Crystal record: HoCr2Fe10 (Immm)

The starting structure is Materials Project mp-1224089.

Method
VASP relaxed the atoms and the lattice in PBE, with PBE PAW potentials (Cr_pv, Fe_pv, Ho_3), a 520 eV cutoff, Gaussian smearing of 0.1 eV and 6×6×6 k-points along the computed cell's own vectors. The spins are collinear and spin–orbit coupling is left out, so no moment has an orbital part. An atom's moment is the part within a sphere round it, so the atoms' moments needn't add up to the cell's. In a test, such moments on V to Ni lay typically 0.2 to 0.4 μB from measured ordered moments.

Computing times, on virtual CPUs of a shared Intel Xeon server
Method | k-points | Work | Runs | Total CPU time
PBE (VASP) | 6×6×6 | 1 cell of 13 atoms, relaxed | 6 | 49 h
A total includes any relaxation, mostly from another method's geometry, and further runs for band edges, spin states, other properties or references, whose cells and meshes can differ.

The 4f electrons of Ho are frozen in the core, as in Ho³⁺, so no computed moment includes theirs. By Hund's rules the free ion has 10 μB, from spin and orbit together, and a crystal's field can lower that. The PBE formation energy is against the pure elements, each relaxed by the same method, and has no fitted corrections. In a test on known compounds, such values lay typically 0.05 eV per atom from measured enthalpies, and over 0.18 in one case of ten. It doesn't show whether the crystal is stable against other compounds.

Structure
The crystal is orthorhombic (Immm). Its 13-atom cell in fractional coordinates:
a, b, c = 6.363, 6.363, 6.363 Å; α, β, γ = 137.04°, 98.24°, 97.17°
Cr 0.3691 0.3691 0
Cr 0.6309 0.6309 0
Fe 0.7761 0.5 0.2761
Fe 0.2239 0.5 0.7239
Fe 0.7701 0.2701 0.5
Fe 0.2299 0.7299 0.5
Fe 0 0.5 0
Fe 0 0 0.5
Fe 0.5 0 0
Fe 0.5 0.5 0.5
Fe 0.3585 0 0.3585
Fe 0.6415 0 0.6415
Ho 0 0 0

Spin moments in μB, without the 4f electrons of Ho, in the same order of atoms:
PBE: −0.93 −0.93 2.01 2.01 2.04 2.04 1.73 1.73 1.73 1.73 2.37 2.37 −0.35

Results
Net spin moment of the 13-atom cell, without the 4f electrons of Ho: PBE gives 17.19 μB
Formation energy: PBE gives −0.004 eV/atom
Volume: PBE gives 12.57 Å³ per atom

In PBE the state given has antiparallel spins that don't cancel, and no gap or one of under 0.1 eV. Its spins started with sizes of 3 μB on Cr and 3 μB on Fe. The crystal was first relaxed from a start with parallel spins, and one other pattern of signs was then tried at that geometry. That ended with much the same moments as the first. An order that wasn't tried may lie lower. The relaxation kept the symmetry of the atoms and their starting spins. Any distortions of under 0.02 Å were then averaged out.